Relaxed structures: TaNO

In TaNO, one Ta atom in 8 was replaced by Zr or Hf. All runs used one cell of 24 atoms, in which the atoms and the lattice relaxed.

Zr substituting for Ta in TaNO (P21/c), 1 in 8, relaxed in r2SCAN:
24
Lattice="4.1522 0 5.1056 -5.0035 5.0886 -0.0156 -5.013 -5.0981 -0.0081" pbc="T T T"
N -4.736 -1.24 0.114
N -4.78 3.795 0.051
O -2.936 -3.358 0.745
O -2.965 1.673 0.781
Ta -6.217 -2.33 1.09
Ta -6.246 2.77 1.058
Ta -4.197 0.221 1.442
Zr 0.832 0.21 1.472
O -7.433 -0.936 1.785
O -2.469 -0.855 1.758
N -5.701 1.271 2.383
N -0.761 1.34 2.479
N -5.106 -1.317 2.639
N -0.227 -1.355 2.687
O -3.399 0.872 3.325
O 1.652 0.9 3.378
Ta -6.642 -0.259 3.625
Ta -1.662 -0.246 3.638
Ta 0.368 -2.785 4.008
Ta 0.384 2.306 4.002
O -2.923 -1.644 4.33
O -2.928 3.453 4.292
N -1.147 -3.825 4.932
N -1.131 1.224 4.97

Zr substituting for Ta in TaNO (P21/c), 1 in 8, relaxed in PBEsol:
24
Lattice="4.1232 0.0009 5.0786 -4.9805 5.0777 -0.0049 -4.9891 -5.0863 0.0002" pbc="T T T"
N -4.697 -1.236 0.112
N -4.742 3.79 0.056
O -2.927 -3.349 0.753
O -2.954 1.676 0.79
Ta -6.185 -2.318 1.094
Ta -6.212 2.77 1.066
Ta -4.187 0.227 1.446
Zr 0.814 0.219 1.466
O -7.403 -0.924 1.783
O -2.458 -0.847 1.75
N -5.694 1.272 2.398
N -0.775 1.337 2.479
N -5.074 -1.314 2.629
N -0.214 -1.349 2.667
O -3.39 0.864 3.323
O 1.636 0.891 3.368
Ta -6.613 -0.261 3.62
Ta -1.653 -0.248 3.626
Ta 0.352 -2.784 3.994
Ta 0.37 2.295 3.988
O -2.914 -1.647 4.312
O -2.919 3.437 4.277
N -1.167 -3.817 4.926
N -1.149 1.224 4.964

Hf substituting for Ta in TaNO (P21/c), 1 in 8, relaxed in r2SCAN:
24
Lattice="4.1467 0.0003 5.1005 -4.9981 5.0853 -0.0142 -5.0048 -5.0919 -0.0096" pbc="T T T"
N -4.727 -1.238 0.112
N -4.765 3.8 0.06
O -2.935 -3.365 0.749
O -2.962 1.673 0.781
Ta -6.212 -2.324 1.088
Ta -6.237 2.772 1.059
Ta -4.194 0.223 1.441
Hf 0.832 0.211 1.476
O -7.43 -0.923 1.773
O -2.467 -0.855 1.754
N -5.696 1.277 2.386
N -0.756 1.336 2.471
N -5.107 -1.311 2.637
N -0.213 -1.347 2.68
O -3.394 0.871 3.322
O 1.644 0.892 3.37
Ta -6.636 -0.252 3.623
Ta -1.655 -0.243 3.632
Ta 0.367 -2.783 4.005
Ta 0.38 2.309 3.998
O -2.915 -1.647 4.319
O -2.921 3.445 4.289
N -1.145 -3.823 4.932
N -1.131 1.227 4.966

Hf substituting for Ta in TaNO (P21/c), 1 in 8, relaxed in PBEsol:
24
Lattice="4.1191 0.001 5.0758 -4.976 5.0746 -0.0045 -4.9824 -5.081 -0.0013" pbc="T T T"
N -4.691 -1.234 0.109
N -4.729 3.794 0.062
O -2.926 -3.354 0.757
O -2.951 1.676 0.79
Ta -6.18 -2.313 1.092
Ta -6.205 2.77 1.066
Ta -4.184 0.229 1.445
Hf 0.814 0.219 1.469
O -2.456 -0.847 1.747
O -7.4 -0.912 1.773
N -5.689 1.277 2.4
N -0.771 1.334 2.473
N -5.075 -1.31 2.627
N -0.202 -1.343 2.662
O -3.386 0.862 3.321
O 1.629 0.883 3.363
Ta -6.608 -0.255 3.62
Ta -1.648 -0.245 3.622
Ta 0.352 -2.783 3.992
Ta 0.366 2.298 3.986
O -2.906 -1.65 4.302
O -2.912 3.429 4.275
N -1.164 -3.817 4.928
N -1.148 1.226 4.961
